Crystal record: PrMn4In8 (I4/mmm)

The starting structure is that of NdFe4Al8 (I4/mmm), with Nd replaced by Pr, Fe replaced by Mn, and Al replaced by In.

VASP relaxed the atoms and the lattice in PBE, with PBE PAW potentials (Mn_pv, In_d, Pr_3), a 520 eV cutoff, Gaussian smearing of 0.1 eV and 6×6×6 k-points along the computed cell's own vectors. The spins are collinear and spin–orbit coupling is left out, so no moment has an orbital part. An atom's moment is the part within a sphere round it, so the atoms' moments needn't add up to the cell's. In a test, such moments on V to Ni lay typically 0.2 to 0.4 μB from measured ordered moments. In a test, a search of spin orders like the one below ended with antiparallel spins for three in four known antiferromagnets, and with parallel ones for seven in eight ferromagnets.

Computing times, on virtual CPUs of a shared server
Method | k-points | Work | Runs | Total CPU time
PBE (VASP) | 6×6×6 | 1 cell of 13 atoms, relaxed | 9 | 9.4 h
A total includes any relaxation, mostly from another method's geometry, and further runs for band edges, spin states, other properties or references, whose cells and meshes can differ.

The 4f electrons of Pr are frozen in the core, as in Pr³⁺, so no computed moment includes theirs. By Hund's rules the free ion has 3.2 μB, from spin and orbit together, and a crystal's field can lower that. The PBE formation energy is against the pure elements, each relaxed by the same method, and has no fitted corrections. In a test on known compounds, such values lay typically 0.05 eV per atom from measured enthalpies, and over 0.18 in one case of ten. It doesn't show whether the crystal is stable against other compounds.

Property | Method and value
Net spin moment of the 13-atom cell, without the 4f electrons of Pr | PBE gives 12.66 μB
Formation energy | PBE gives 0.009 eV/atom
Volume | PBE gives 21.16 Å³ per atom

In PBE the state given has parallel spins, and no gap or one of under 0.1 eV. Its spins started with sizes of 4 μB on Mn. The crystal was first relaxed from a start with parallel spins, and two other patterns of signs were then tried at that geometry. The first state is the one given. The nearest other had antiparallel spins that cancel, and lay 5 meV per atom of Mn above it. So small a difference leaves the true order open. The relaxation kept the symmetry of the atoms and their starting spins. Any distortions of under 0.02 Å were then averaged out.

The crystal is tetragonal (I4/mmm). Its 13-atom cell in JSON:
{"lattice_angstrom": [[-4.8959, 4.8959, 2.8685], [4.8959, -4.8959, 2.8685], [4.8959, 4.8959, -2.8685]], "species": ["Mn", "Mn", "Mn", "Mn", "In", "In", "In", "In", "In", "In", "In", "In", "Pr"], "fractional": [[0.0, 0.0, 0.5], [0.5, 0.5, 0.5], [0.0, 0.5, 0.0], [0.5, 0.0, 0.0], [0.3338, 0.0, 0.3338], [0.6662, 0.0, 0.6662], [0.0, 0.6662, 0.6662], [0.0, 0.3338, 0.3338], [0.2769, 0.5, 0.7769], [0.7231, 0.5, 0.2231], [0.5, 0.7231, 0.2231], [0.5, 0.2769, 0.7769], [0.0, 0.0, 0.0]]}

Spin moments in μB, without the 4f electrons of Pr, in the same order of atoms:
PBE: 3.27 3.27 3.27 3.27 −0.06 −0.06 −0.06 −0.06 −0.08 −0.08 −0.08 −0.08 −0.10